Computed properties of ZrRuTe (F-43m)

The starting structure is a calculated one from the Open Quantum Materials Database.

How was it computed?
r2SCAN: meta-GGA DFT (VASP), gave the structure
G0W0@PBEsol: many-body GW (VASP), at the r2SCAN geometry

Computing times, on virtual CPUs of a shared Intel Xeon server
Method | k-points | One run
r2SCAN (VASP) | 9×9×9 | not given
TASK (GPAW) | 9×9×9 | 43 s on 2 CPUs
TASK (VASP) | 9×9×9 | not given
HSE06 (VASP) | 5×5×5 | not given
HSE12 (VASP) | 5×5×5 | not given
G0W0@PBEsol (VASP) | 5×5×5 | not given
evGW0@r2SCAN (VASP) | 5×5×5 | not given
RPA@r2SCAN (VASP) | n/a | not given
PBEsol+DMFT (w2dynamics) | 16×16×16 | not given
One run is the wall time to compute the 3-atom cell from scratch, at fixed geometry with those k-points, plus any analysis of its bands, orbitals and charges, which differs between methods. The RPA's time for a cell covers about twenty starts of its program, on the primitive cell and several k-meshes, which count as one run. DMFT's k-points and times are for primitive cells, which can have fewer atoms, and one run covers its bands and all the iterations of its loop.

The G0W0@PBEsol k-mesh misses a band edge, which was reached by a step of 0.10 eV along the r2SCAN bands. Spin-orbit coupling is left out of the gap, though the crystal holds Te. A mobility here is the drift mobility that phonons alone allow, with no impurities, defects or alloy disorder; a Hall mobility can be 0.6 to 2 times that. It is from the Boltzmann equation at the r2SCAN geometry, with bands fitted to a separate HSE06 run and spin–orbit coupling added. The phonons and couplings are PBEsol's, as the program for them takes no meta-GGA. The phonons are adjusted to match the speeds of sound and zone-centre vibrations of r2SCAN (VASP), and PBEsol's permittivity is lowered by a rule tuned to measured ones. In tests with r2SCAN the mobility was 0.7 to 1.2 times the highest measured one for the purest crystals (Si, Ge, GaAs and InP). Across 33 crystals this ratio was typically 1.3, as it was with PBEsol, and between 0.8 and 5 in four cases out of five. A change of under about 10% can be numerical. For holes, two kinds of valley lie so close in energy that HSE06's usual error could change the mobility greatly.

Where are the atoms?
The crystal is cubic, F-43m (No. 216), with a = 6.294 Å. Its sites are Zr 4a (0, 0, 0); Ru 4c (1/4, 1/4, 1/4); Te 4b (0, 0, 1/2).

What does the calculation predict?
Method | Band gap (eV) | Formation energy (eV/atom) | Volume per atom (Å³) | Electron mobility at 300 K (mean over directions), in cm²/(V s)
r2SCAN | 1.37 | −0.833 | 20.78 | 159
G0W0@PBEsol | 1.18 | n/a | n/a | n/a

In r2SCAN the gap is indirect; the valence edge is mainly Ru d; the conduction edge is mainly Te s, Zr s and Ru s. The self-consistent evGW0@r2SCAN in the program VASP gives a band gap of 1.23 eV. The hybrid HSE12 in the program VASP disagrees on the band gap, giving 1.96 eV. The hybrid HSE06 in the program VASP disagrees on the band gap, giving 1.74 eV. Dynamical mean-field theory (PBEsol+DMFT in w2dynamics; U = 4.7 eV and J = 0.62 eV on Ru d; a static U of 2 eV on Te p) describes the paramagnet at 600 K. Such results depend on U and J, and a gap is typically 0.6 eV off. The paramagnet is an insulator, whose states are 43% Ru d just below the gap and 20% just above. It has a gap of about 1.0 eV and no large unscreened d moment.

What is known of its stability?
At 0 K, r2SCAN finds no imaginary vibration at the zone centre. The RPA's numerical error is about 5 meV per atom in a crystal with a clear gap and 15 in one without, or at times three times that, so it doesn't resolve smaller differences. In RPA@r2SCAN (VASP), at the r2SCAN geometry, this crystal's formation energy from the elements is −0.767 eV/atom.